Relaxed structures: In2GaAlSb4

In In2GaAlSb4, every Al atom was replaced by B or Tl. Each began in the structure of In2GaAlSb4, and the atoms and the lattice relaxed within its symmetry.

In2GaBSb4 (Pm), relaxed in PBEsol (VASP):
{"group": "Pm", "cell": {"a": 6.128, "b": 4.257, "c": 8.646, "beta": 90.01}, "sites": [["B", "1b", 0.4889, 0.5, 0.7419], ["Ga", "1a", 0.9976, 0, 0.528], ["In", "1a", 0.9954, 0, 0.9745], ["In", "1b", 0.5019, 0.5, 0.2559], ["Sb", "1a", 0.6835, 0, 0.7381], ["Sb", "1a", 0.7925, 0, 0.262], ["Sb", "1b", 0.2539, 0.5, 0.5353], ["Sb", "1b", 0.2863, 0.5, 0.9643]]}
